Relaxed structures: Te3As4

Biaxial strain was applied to Te3As4 in the (0001) plane. Positive strain is tensile. The atoms and the rest of the lattice relaxed, so that the only stress is the imposed one.

Te3As4 (R-3m), relaxed in r2SCAN+D3(BJ) (VASP):
{"group": "R-3m", "cell": {"a": 3.986, "c": 38.978}, "sites": [["As", "6c", 0, 0, 0.151], ["As", "6c", 0, 0, 0.2853], ["Te", "3a", 0, 0, 0], ["Te", "6c", 0, 0, 0.4226]]}

Te3As4 (R-3m), relaxed in rev-vdW-DF2 (VASP):
{"group": "R-3m", "cell": {"a": 4.033, "c": 38.711}, "sites": [["As", "6c", 0, 0, 0.1506], ["As", "6c", 0, 0, 0.2847], ["Te", "3a", 0, 0, 0], ["Te", "6c", 0, 0, 0.424]]}

Te3As4 (R-3m), relaxed in SCAN+rVV10 (VASP):
{"group": "R-3m", "cell": {"a": 3.995, "c": 37.75}, "sites": [["As", "6c", 0, 0, 0.1504], ["As", "6c", 0, 0, 0.2844], ["Te", "3a", 0, 0, 0], ["Te", "6c", 0, 0, 0.425]]}

Te3As4 (R-3m), -2.4% biaxial strain in the (0001) plane, relaxed in r2SCAN+D3(BJ) (VASP):
{"group": "R-3m", "cell": {"a": 3.891, "c": 40.618}, "sites": [["As", "6c", 0, 0, 0.1512], ["As", "6c", 0, 0, 0.2865], ["Te", "3a", 0, 0, 0], ["Te", "6c", 0, 0, 0.4207]]}

Te3As4 (R-3m), -2.4% biaxial strain in the (0001) plane, relaxed in rev-vdW-DF2 (VASP):
{"group": "R-3m", "cell": {"a": 3.936, "c": 39.911}, "sites": [["As", "6c", 0, 0, 0.1506], ["As", "6c", 0, 0, 0.2852], ["Te", "3a", 0, 0, 0], ["Te", "6c", 0, 0, 0.4232]]}

Te3As4 (R-3m), -2.4% biaxial strain in the (0001) plane, relaxed in SCAN+rVV10 (VASP):
{"group": "R-3m", "cell": {"a": 3.9, "c": 39.054}, "sites": [["As", "6c", 0, 0, 0.1506], ["As", "6c", 0, 0, 0.2851], ["Te", "3a", 0, 0, 0], ["Te", "6c", 0, 0, 0.4238]]}

Te3As4 (R-3m), -1.2% biaxial strain in the (0001) plane, relaxed in r2SCAN+D3(BJ) (VASP):
{"group": "R-3m", "cell": {"a": 3.938, "c": 39.729}, "sites": [["As", "6c", 0, 0, 0.1511], ["As", "6c", 0, 0, 0.2859], ["Te", "3a", 0, 0, 0], ["Te", "6c", 0, 0, 0.4217]]}

Te3As4 (R-3m), -1.2% biaxial strain in the (0001) plane, relaxed in rev-vdW-DF2 (VASP):
{"group": "R-3m", "cell": {"a": 3.984, "c": 39.275}, "sites": [["As", "6c", 0, 0, 0.1506], ["As", "6c", 0, 0, 0.2849], ["Te", "3a", 0, 0, 0], ["Te", "6c", 0, 0, 0.4236]]}

Te3As4 (R-3m), -1.2% biaxial strain in the (0001) plane, relaxed in SCAN+rVV10 (VASP):
{"group": "R-3m", "cell": {"a": 3.948, "c": 38.376}, "sites": [["As", "6c", 0, 0, 0.1505], ["As", "6c", 0, 0, 0.2847], ["Te", "3a", 0, 0, 0], ["Te", "6c", 0, 0, 0.4244]]}

Te3As4 (R-3m), +1.2% biaxial strain in the (0001) plane, relaxed in r2SCAN+D3(BJ) (VASP):
{"group": "R-3m", "cell": {"a": 4.034, "c": 38.349}, "sites": [["As", "6c", 0, 0, 0.151], ["As", "6c", 0, 0, 0.285], ["Te", "3a", 0, 0, 0], ["Te", "6c", 0, 0, 0.4232]]}

Te3As4 (R-3m), +1.2% biaxial strain in the (0001) plane, relaxed in rev-vdW-DF2 (VASP):
{"group": "R-3m", "cell": {"a": 4.081, "c": 38.197}, "sites": [["As", "6c", 0, 0, 0.1506], ["As", "6c", 0, 0, 0.2845], ["Te", "3a", 0, 0, 0], ["Te", "6c", 0, 0, 0.4243]]}

Te3As4 (R-3m), +1.2% biaxial strain in the (0001) plane, relaxed in SCAN+rVV10 (VASP):
{"group": "R-3m", "cell": {"a": 4.044, "c": 37.269}, "sites": [["As", "6c", 0, 0, 0.1504], ["As", "6c", 0, 0, 0.2842], ["Te", "3a", 0, 0, 0], ["Te", "6c", 0, 0, 0.4253]]}

Te3As4 (R-3m), +2.4% biaxial strain in the (0001) plane, relaxed in r2SCAN+D3(BJ) (VASP):
{"group": "R-3m", "cell": {"a": 4.082, "c": 37.796}, "sites": [["As", "6c", 0, 0, 0.1509], ["As", "6c", 0, 0, 0.2847], ["Te", "3a", 0, 0, 0], ["Te", "6c", 0, 0, 0.4236]]}

Te3As4 (R-3m), +2.4% biaxial strain in the (0001) plane, relaxed in rev-vdW-DF2 (VASP):
{"group": "R-3m", "cell": {"a": 4.13, "c": 37.704}, "sites": [["As", "6c", 0, 0, 0.1506], ["As", "6c", 0, 0, 0.2843], ["Te", "3a", 0, 0, 0], ["Te", "6c", 0, 0, 0.4245]]}

Te3As4 (R-3m), +2.4% biaxial strain in the (0001) plane, relaxed in SCAN+rVV10 (VASP):
{"group": "R-3m", "cell": {"a": 4.092, "c": 36.8}, "sites": [["As", "6c", 0, 0, 0.1504], ["As", "6c", 0, 0, 0.2841], ["Te", "3a", 0, 0, 0], ["Te", "6c", 0, 0, 0.4255]]}

Te3As4 (R-3m), +2.4% biaxial strain in the (0001) plane, other dimensions held, relaxed in r2SCAN+D3(BJ) (VASP):
{"group": "R-3m", "cell": {"a": 4.082, "c": 38.976}, "sites": [["As", "6c", 0, 0, 0.1513], ["As", "6c", 0, 0, 0.2857], ["Te", "3a", 0, 0, 0], ["Te", "6c", 0, 0, 0.4215]]}

Te3As4 (R-3m), +2.4% biaxial strain in the (0001) plane, other dimensions held, relaxed in rev-vdW-DF2 (VASP):
{"group": "R-3m", "cell": {"a": 4.13, "c": 38.712}, "sites": [["As", "6c", 0, 0, 0.1509], ["As", "6c", 0, 0, 0.2849], ["Te", "3a", 0, 0, 0], ["Te", "6c", 0, 0, 0.423]]}

Te3As4 (R-3m), +2.4% biaxial strain in the (0001) plane, other dimensions held, relaxed in SCAN+rVV10 (VASP):
{"group": "R-3m", "cell": {"a": 4.092, "c": 37.755}, "sites": [["As", "6c", 0, 0, 0.1508], ["As", "6c", 0, 0, 0.2848], ["Te", "3a", 0, 0, 0], ["Te", "6c", 0, 0, 0.4237]]}
